Relaxed structures: Hf6ZrCN6

In Hf6ZrCN6, one N atom in 18 (site 2 of 6) was replaced by O, P or S. All runs used one cell of 42 atoms, in which the atoms and the lattice relaxed.

Hf6ZrCN6 (Cm), relaxed in r2SCAN:
{"group": "Cm", "cell": {"a": 5.575, "b": 3.221, "c": 18.477, "beta": 95.79}, "sites": [["C", "2a", 0.0004, 0.5, 0.5011], ["Hf", "2a", 0.0722, 0.5, 0.7167], ["Hf", "2a", 0.1432, 0, 0.4298], ["Hf", "2a", 0.214, 0.5, 0.1418], ["Hf", "2a", 0.286, 0, 0.8579], ["Hf", "2a", 0.3573, 0.5, 0.5718], ["Hf", "2a", 0.4996, 0.5, 0.9987], ["N", "2a", 0.0699, 0, 0.2096], ["N", "2a", 0.143, 0.5, 0.9289], ["N", "2a", 0.2156, 0, 0.6468], ["N", "2a", 0.2856, 0.5, 0.3571], ["N", "2a", 0.3566, 0, 0.0698], ["N", "2a", 0.4289, 0.5, 0.7867], ["Zr", "2a", 0.4279, 0, 0.2835]]}

Hf6ZrCN6 (Cm), relaxed in PBEsol:
{"group": "Cm", "cell": {"a": 5.544, "b": 3.203, "c": 18.363, "beta": 95.79}, "sites": [["C", "2a", 0.0003, 0.5, 0.501], ["Hf", "2a", 0.0722, 0.5, 0.7165], ["Hf", "2a", 0.143, 0, 0.4293], ["Hf", "2a", 0.2139, 0.5, 0.1418], ["Hf", "2a", 0.2859, 0, 0.8578], ["Hf", "2a", 0.3574, 0.5, 0.5719], ["Hf", "2a", 0.4997, 0.5, 0.999], ["N", "2a", 0.0701, 0, 0.2102], ["N", "2a", 0.143, 0.5, 0.9288], ["N", "2a", 0.2155, 0, 0.6463], ["N", "2a", 0.2855, 0.5, 0.3568], ["N", "2a", 0.3566, 0, 0.0699], ["N", "2a", 0.4289, 0.5, 0.7868], ["Zr", "2a", 0.4279, 0, 0.2837]]}

Hf6ZrCN6 (Cm), relaxed in HSE06:
{"group": "Cm", "cell": {"a": 5.569, "b": 3.217, "c": 18.441, "beta": 95.78}, "sites": [["C", "2a", 0.4997, 0, 0.4992], ["Hf", "2a", 0.0004, 0, 0.001], ["Hf", "2a", 0.1427, 0, 0.4284], ["Hf", "2a", 0.2141, 0.5, 0.1419], ["Hf", "2a", 0.2858, 0, 0.8578], ["Hf", "2a", 0.357, 0.5, 0.5707], ["Hf", "2a", 0.4278, 0, 0.2834], ["N", "2a", 0.0712, 0, 0.2134], ["N", "2a", 0.1433, 0.5, 0.9299], ["N", "2a", 0.2145, 0, 0.6437], ["N", "2a", 0.2845, 0.5, 0.3534], ["N", "2a", 0.357, 0, 0.0709], ["N", "2a", 0.4298, 0.5, 0.7896], ["Zr", "2a", 0.0722, 0.5, 0.7167]]}

O substituting for N (site 2 of 6) in Hf6ZrCN6 (Cm), 1 in 18, relaxed in r2SCAN:
42
Lattice="4.8305 -2.7889 0.0021 4.832 2.7915 0.001 -1.6043 0.9262 18.3941" pbc="T T T"
N 4.84 -0.922 1.291
N 3.215 1.865 1.289
N 6.441 1.851 1.291
Hf 1.611 0.931 2.609
Hf 4.833 0.93 2.611
Hf 8.052 0.932 2.611
N 0.001 -0.001 3.857
N 3.222 0 3.858
N 6.443 0.001 3.855
Zr 4.835 -0.928 5.218
Zr 3.222 1.861 5.216
Zr 6.443 1.858 5.218
N 1.613 0.93 6.568
N 4.835 0.93 6.571
N 8.054 0.931 6.57
Hf 3.226 0.001 7.902
Hf 6.442 0.002 7.908
Hf 4.835 2.787 7.902
C 1.613 -0.932 9.217
C 4.834 -0.93 9.218
C 3.224 1.859 9.218
Hf 3.225 -1.86 10.496
Hf 1.614 0.927 10.495
Hf 4.834 0.93 10.545
N 3.232 0.003 11.904
N 6.437 0.004 11.907
N 4.836 2.781 11.904
Hf 4.834 -1.029 13.157
Hf 1.698 -0.882 13.156
Hf 3.143 1.906 13.154
N 1.617 0.932 14.475
O 4.836 0.929 14.469
N 8.054 0.926 14.477
Hf 3.148 -0.048 15.811
Hf 6.523 -0.045 15.814
Hf 0.006 0.088 15.81
N 4.837 -0.91 17.077
N 3.245 1.847 17.076
N 6.429 1.848 17.077
Hf 4.838 0.928 18.348
Hf 3.227 -1.862 18.392
Hf 1.616 0.926 18.391

O substituting for N (site 2 of 6) in Hf6ZrCN6 (Cm), 1 in 18, relaxed in PBEsol:
42
Lattice="4.8028 -2.7729 0.0013 4.8043 2.7755 0.0006 -1.5973 0.9222 18.2814" pbc="T T T"
N 4.811 -0.918 1.284
N 6.404 1.842 1.284
N 3.197 1.854 1.283
Hf 3.202 -1.849 2.595
Hf 1.602 0.925 2.594
Hf 4.805 0.925 2.595
N 0.001 -0.001 3.845
N 3.204 0.001 3.845
N 6.405 0.002 3.844
Zr 4.805 -0.923 5.188
Zr 3.204 1.85 5.187
Zr 6.406 1.85 5.188
N 1.603 0.925 6.523
N 4.806 0.925 6.525
N 8.007 0.926 6.525
Hf 3.206 0.001 7.848
Hf 4.806 2.772 7.848
Hf 6.404 0.002 7.852
C 4.805 -0.924 9.158
C 3.205 1.849 9.158
C 6.407 1.85 9.158
Hf 3.205 -1.849 10.438
Hf 1.603 0.923 10.437
Hf 4.806 0.925 10.48
N 3.211 0.003 11.823
N 6.401 0.004 11.824
N 4.807 2.767 11.823
Hf 4.805 -1.012 13.073
Hf 1.678 -0.881 13.073
Hf 3.131 1.892 13.072
N 1.605 0.926 14.387
O 4.807 0.924 14.38
N 8.007 0.923 14.388
Hf 3.138 -0.041 15.71
Hf 6.474 -0.038 15.711
Hf 0.004 0.077 15.709
N 4.807 -0.91 16.973
N 3.22 1.841 16.972
N 6.395 1.841 16.973
Hf 4.808 0.924 18.242
Hf 3.206 -1.85 18.281
Hf 1.605 0.923 18.28

O substituting for N (site 2 of 6) in Hf6ZrCN6 (Cm), 1 in 18, relaxed in HSE06:
42
Lattice="4.8238 -2.785 0.0029 4.8254 2.7879 0.0014 -1.5998 0.9236 18.3626" pbc="T T T"
Hf 4.824 -2.783 0.007
Hf 3.215 0 0.006
N 4.834 -0.92 1.295
N 6.432 1.847 1.295
N 3.21 1.862 1.293
Hf 1.609 0.93 2.611
Hf 4.828 0.929 2.613
Hf 8.041 0.93 2.613
N 3.219 0.001 3.867
N 6.434 0.001 3.864
N 4.827 2.786 3.867
Zr 4.83 -0.926 5.208
Zr 3.218 1.858 5.206
Zr 6.435 1.854 5.208
N 1.612 0.928 6.544
N 4.829 0.928 6.547
N 8.044 0.929 6.547
Hf 3.223 0 7.879
Hf 6.434 0.001 7.887
Hf 4.83 2.783 7.879
C 1.612 -0.931 9.195
C 4.829 -0.93 9.196
C 3.221 1.856 9.197
Hf 3.222 -1.858 10.475
Hf 1.613 0.924 10.474
Hf 4.829 0.928 10.524
N 3.228 0.001 11.88
N 6.431 0.003 11.883
N 4.831 2.778 11.88
Hf 4.828 -1.03 13.136
Hf 1.698 -0.881 13.135
Hf 3.14 1.903 13.132
O 4.832 0.926 14.444
N 1.617 0.93 14.452
N 8.045 0.924 14.455
Hf 3.145 -0.05 15.785
Hf 6.515 -0.046 15.788
Hf 0.008 0.087 15.783
N 4.832 -0.912 17.052
N 3.241 1.845 17.051
N 6.424 1.845 17.052
Hf 4.834 0.925 18.321

P substituting for N (site 2 of 6) in Hf6ZrCN6 (Cm), 1 in 18, relaxed in r2SCAN:
42
Lattice="4.8643 -2.8084 -0.0005 4.8666 2.8123 -0.0003 -1.623 0.937 18.5558" pbc="T T T"
Hf 6.488 0.002 0.021
Hf 0 0 0.058
Hf 3.244 0.001 0.057
N 4.866 -0.934 1.353
N 3.244 1.875 1.353
N 6.488 1.875 1.353
Hf 1.622 0.94 2.676
Hf 4.868 0.938 2.674
Hf 8.107 0.939 2.675
N 0 0 3.905
N 3.244 0.002 3.905
N 6.487 0.003 3.91
Zr 1.621 -0.935 5.253
Zr 4.864 -0.934 5.253
Zr 3.246 1.874 5.253
N 1.622 0.938 6.605
N 4.865 0.939 6.606
N 8.108 0.94 6.605
Hf 3.246 0.004 7.934
Hf 6.483 0.005 7.934
Hf 4.866 2.809 7.934
C 1.622 -0.934 9.238
C 4.864 -0.936 9.238
C 3.242 1.876 9.238
Hf 3.242 -1.872 10.529
Hf 1.621 0.938 10.53
Hf 4.865 0.939 10.564
N 3.263 0.013 11.897
N 6.466 0.015 11.898
N 4.866 2.79 11.897
Hf 4.863 -1.053 13.184
Hf 1.723 -0.875 13.185
Hf 3.141 1.935 13.184
N 3.241 -1.872 14.588
N 1.621 0.939 14.588
P 4.864 0.94 14.619
Hf 3.126 -0.066 16.028
Hf 6.602 -0.064 16.027
Hf 0 0.136 16.028
N 4.864 -0.897 17.348
N 3.275 1.857 17.347
N 6.455 1.858 17.348

P substituting for N (site 2 of 6) in Hf6ZrCN6 (Cm), 1 in 18, relaxed in PBEsol:
42
Lattice="4.8358 -2.7919 -0.0004 4.8383 2.7963 -0.0002 -1.6132 0.9314 18.4398" pbc="T T T"
Hf 6.45 0.003 0.027
Hf 0 0 0.065
Hf 3.225 0.001 0.065
N 1.612 -0.931 1.348
N 4.837 -0.929 1.348
N 3.226 1.864 1.348
Hf 1.612 0.935 2.656
Hf 4.84 0.932 2.655
Hf 8.059 0.934 2.656
N 3.225 0.002 3.893
N 6.449 0.003 3.898
N 4.838 2.796 3.893
Zr 4.836 -0.928 5.225
Zr 3.226 1.864 5.226
Zr 6.449 1.866 5.225
N 1.612 0.934 6.559
N 4.837 0.934 6.56
N 8.061 0.935 6.559
Hf 3.227 0.004 7.877
Hf 6.445 0.005 7.878
Hf 4.838 2.793 7.877
C 1.613 -0.929 9.178
C 4.836 -0.931 9.178
C 3.223 1.866 9.178
Hf 3.224 -1.861 10.465
Hf 1.612 0.932 10.465
Hf 4.837 0.934 10.501
N 3.246 0.015 11.818
N 6.427 0.016 11.819
N 4.838 2.771 11.818
Hf 4.834 -1.051 13.1
Hf 1.717 -0.868 13.1
Hf 3.119 1.926 13.1
N 3.223 -1.861 14.505
N 1.612 0.933 14.505
P 4.836 0.934 14.522
Hf 3.109 -0.065 15.926
Hf 6.562 -0.062 15.925
Hf 0 0.133 15.926
N 4.836 -0.894 17.232
N 3.255 1.847 17.232
N 6.419 1.849 17.232

P substituting for N (site 2 of 6) in Hf6ZrCN6 (Cm), 1 in 18, relaxed in HSE06:
42
Lattice="4.8577 -2.8046 -0.0002 4.8604 2.8092 -0.0001 -1.6198 0.9352 18.5228" pbc="T T T"
Hf 6.479 0.003 0.024
Hf 0 0 0.065
Hf 3.24 0.001 0.065
N 4.86 -0.933 1.356
N 3.238 1.874 1.356
N 6.48 1.872 1.356
Hf 1.619 0.939 2.678
Hf 4.861 0.937 2.676
Hf 8.097 0.939 2.678
N 3.24 0.002 3.913
N 6.478 0.003 3.918
N 4.86 2.809 3.913
Zr 1.618 -0.934 5.241
Zr 4.857 -0.933 5.241
Zr 3.244 1.871 5.241
N 3.238 -1.87 6.581
N 1.62 0.937 6.581
N 4.859 0.938 6.583
Hf 3.242 0.004 7.912
Hf 6.475 0.005 7.911
Hf 4.86 2.805 7.912
C 1.62 -0.933 9.216
C 4.858 -0.935 9.216
C 3.239 1.873 9.215
Hf 3.238 -1.869 10.508
Hf 1.62 0.936 10.508
Hf 4.859 0.938 10.544
N 3.258 0.013 11.874
N 6.459 0.014 11.875
N 4.86 2.787 11.874
Hf 4.857 -1.054 13.162
Hf 1.722 -0.873 13.162
Hf 3.136 1.933 13.161
N 1.62 0.937 14.563
P 4.859 0.938 14.592
N 8.098 0.939 14.563
Hf 3.123 -0.067 16.001
Hf 6.594 -0.063 16
Hf 0.001 0.135 16.001
N 4.859 -0.899 17.318
N 3.269 1.856 17.318
N 6.45 1.857 17.318

S substituting for N (site 2 of 6) in Hf6ZrCN6 (Cm), 1 in 18, relaxed in r2SCAN:
42
Lattice="4.8636 -2.808 0.0013 4.8643 2.8093 0.0007 -1.6174 0.9338 18.539" pbc="T T T"
Hf 6.485 0.001 0.009
Hf 0 0 0.056
Hf 3.243 0 0.057
N 3.241 1.874 1.35
N 4.868 -0.932 1.351
N 6.485 1.868 1.351
Hf 1.622 0.938 2.666
Hf 4.866 0.936 2.668
Hf 8.106 0.936 2.668
N 0.001 0 3.901
N 3.243 0 3.902
N 6.486 0 3.903
Zr 4.865 -0.934 5.253
Zr 3.245 1.872 5.253
Zr 6.485 1.871 5.253
N 1.623 0.936 6.601
N 4.867 0.935 6.604
N 8.107 0.936 6.602
Hf 3.25 0.002 7.929
Hf 6.482 0.003 7.931
Hf 4.867 2.802 7.929
C 1.626 -0.936 9.235
C 4.866 -0.94 9.236
C 3.242 1.873 9.237
Hf 3.245 -1.873 10.516
Hf 1.623 0.934 10.515
Hf 4.866 0.936 10.579
N 3.277 0.017 11.903
N 6.455 0.018 11.903
N 4.867 2.771 11.903
Hf 4.867 -1.109 13.163
Hf 1.773 -0.852 13.162
Hf 3.097 1.957 13.161
N 1.624 0.936 14.589
S 4.867 0.935 14.601
N 8.108 0.935 14.59
Hf 3.099 -0.085 16.031
Hf 6.635 -0.085 16.033
Hf 0.002 0.167 16.03
N 4.867 -0.883 17.309
N 3.294 1.843 17.31
N 6.442 1.844 17.309

S substituting for N (site 2 of 6) in Hf6ZrCN6 (Cm), 1 in 18, relaxed in PBEsol:
42
Lattice="4.8342 -2.791 0.0005 4.8353 2.793 0.0003 -1.61 0.9295 18.4195" pbc="T T T"
Hf 6.447 0.001 0.015
Hf 0 0 0.06
Hf 3.224 0 0.06
N 4.837 -0.927 1.342
N 3.222 1.863 1.341
N 6.446 1.859 1.342
Hf 1.612 0.933 2.648
Hf 4.837 0.931 2.648
Hf 8.057 0.931 2.648
N 0 0 3.887
N 3.224 0.001 3.888
N 6.447 0.001 3.889
Zr 4.835 -0.929 5.222
Zr 3.225 1.861 5.222
Zr 6.446 1.862 5.222
N 1.612 0.932 6.554
N 4.836 0.931 6.556
N 8.058 0.931 6.555
Hf 3.228 0.002 7.872
Hf 6.443 0.003 7.874
Hf 4.836 2.788 7.872
C 1.614 -0.93 9.175
C 4.836 -0.933 9.175
C 3.222 1.863 9.176
Hf 3.224 -1.861 10.454
Hf 1.613 0.93 10.454
Hf 4.836 0.931 10.509
N 3.254 0.017 11.822
N 6.417 0.018 11.822
N 4.836 2.758 11.822
Hf 4.835 -1.089 13.082
Hf 1.75 -0.851 13.082
Hf 3.087 1.941 13.081
N 1.613 0.931 14.496
S 4.836 0.931 14.502
N 8.058 0.931 14.496
Hf 3.089 -0.078 15.917
Hf 6.583 -0.077 15.918
Hf 0.001 0.156 15.916
N 4.836 -0.884 17.192
N 3.265 1.838 17.193
N 6.408 1.838 17.192

S substituting for N (site 2 of 6) in Hf6ZrCN6 (Cm), 1 in 18, relaxed in HSE06:
42
Lattice="4.857 -2.8042 0.0022 4.8576 2.8053 0.0011 -1.6128 0.9311 18.5016" pbc="T T T"
Hf 6.476 0.001 0.013
Hf 0 0 0.061
Hf 3.239 0 0.062
N 4.862 -0.93 1.353
N 3.235 1.872 1.351
N 6.476 1.864 1.353
Hf 1.62 0.937 2.667
Hf 4.86 0.934 2.669
Hf 8.095 0.934 2.669
N 0.001 -0.001 3.908
N 3.239 0 3.909
N 6.478 0 3.909
Zr 4.86 -0.934 5.24
Zr 3.24 1.869 5.239
Zr 6.477 1.868 5.24
N 1.622 0.935 6.576
N 4.861 0.934 6.579
N 8.097 0.934 6.578
Hf 3.246 0.001 7.905
Hf 6.475 0.002 7.908
Hf 4.861 2.798 7.905
C 1.625 -0.935 9.212
C 4.861 -0.939 9.213
C 3.239 1.87 9.214
Hf 3.242 -1.871 10.494
Hf 1.622 0.932 10.493
Hf 4.86 0.934 10.557
N 3.271 0.015 11.878
N 6.451 0.016 11.879
N 4.862 2.77 11.878
Hf 4.862 -1.107 13.142
Hf 1.77 -0.852 13.141
Hf 3.097 1.952 13.14
N 1.624 0.934 14.561
S 4.862 0.933 14.569
N 8.099 0.932 14.564
Hf 3.101 -0.084 15.995
Hf 6.623 -0.084 15.998
Hf 0.004 0.161 15.994
N 4.863 -0.889 17.276
N 3.287 1.842 17.276
N 6.44 1.843 17.276
